Relaxed structures: HfZr2VN4

A uniaxial stress strained HfZr2VN4 along [010]. Positive strain is tensile. Indices refer to the conventional cell of the ordered crystal (Pmm2). The atoms and the rest of the lattice relaxed, so that the only stress is the imposed one.

HfZr2VN4 (Pmm2), -2.4% uniaxial strain along [010], spin-polarized, relaxed in PBE (VASP):
{"group": "Pmm2", "cell": {"a": 3.194, "b": 4.407, "c": 6.358}, "sites": [["Hf", "1b", 0, 0.5, 0.9922], ["N", "1a", 0, 0, 0.5108], ["N", "1a", 0, 0, 0.9919], ["N", "1d", 0.5, 0.5, 0.2442], ["N", "1d", 0.5, 0.5, 0.7582], ["V", "1c", 0.5, 0, 0.74], ["Zr", "1b", 0, 0.5, 0.509], ["Zr", "1c", 0.5, 0, 0.2536]]}

HfZr2VN4 (Pmm2), -1.2% uniaxial strain along [010], spin-polarized, relaxed in PBE (VASP):
{"group": "Pmm2", "cell": {"a": 3.186, "b": 4.461, "c": 6.343}, "sites": [["Hf", "1b", 0, 0.5, 0.9927], ["N", "1a", 0, 0, 0.5107], ["N", "1a", 0, 0, 0.991], ["N", "1d", 0.5, 0.5, 0.2444], ["N", "1d", 0.5, 0.5, 0.7574], ["V", "1c", 0.5, 0, 0.7432], ["Zr", "1b", 0, 0.5, 0.5081], ["Zr", "1c", 0.5, 0, 0.2527]]}

HfZr2VN4 (Pmm2), +1.2% uniaxial strain along [010], spin-polarized, relaxed in PBE (VASP):
{"group": "Pmm2", "cell": {"a": 3.174, "b": 4.57, "c": 6.319}, "sites": [["Hf", "1b", 0, 0.5, 0.9935], ["N", "1a", 0, 0, 0.5107], ["N", "1a", 0, 0, 0.9904], ["N", "1d", 0.5, 0.5, 0.2444], ["N", "1d", 0.5, 0.5, 0.7568], ["V", "1c", 0.5, 0, 0.7451], ["Zr", "1b", 0, 0.5, 0.5069], ["Zr", "1c", 0.5, 0, 0.2523]]}

HfZr2VN4 (Pmm2), +2.4% uniaxial strain along [010], spin-polarized, relaxed in PBE (VASP):
{"group": "Pmm2", "cell": {"a": 3.168, "b": 4.624, "c": 6.308}, "sites": [["Hf", "1b", 0, 0.5, 0.9939], ["N", "1a", 0, 0, 0.5108], ["N", "1a", 0, 0, 0.9903], ["N", "1d", 0.5, 0.5, 0.2443], ["N", "1d", 0.5, 0.5, 0.7565], ["V", "1c", 0.5, 0, 0.7455], ["Zr", "1b", 0, 0.5, 0.5064], ["Zr", "1c", 0.5, 0, 0.2523]]}

HfZr2VN4 (Pmm2), +2.4% uniaxial strain along [010], other dimensions held, spin-polarized, relaxed in PBE (VASP):
{"group": "Pmm2", "cell": {"a": 3.18, "b": 4.624, "c": 6.33}, "sites": [["Hf", "1b", 0, 0.5, 0.9938], ["N", "1a", 0, 0, 0.5105], ["N", "1a", 0, 0, 0.9908], ["N", "1d", 0.5, 0.5, 0.2443], ["N", "1d", 0.5, 0.5, 0.7568], ["V", "1c", 0.5, 0, 0.745], ["Zr", "1b", 0, 0.5, 0.5065], ["Zr", "1c", 0.5, 0, 0.2525]]}
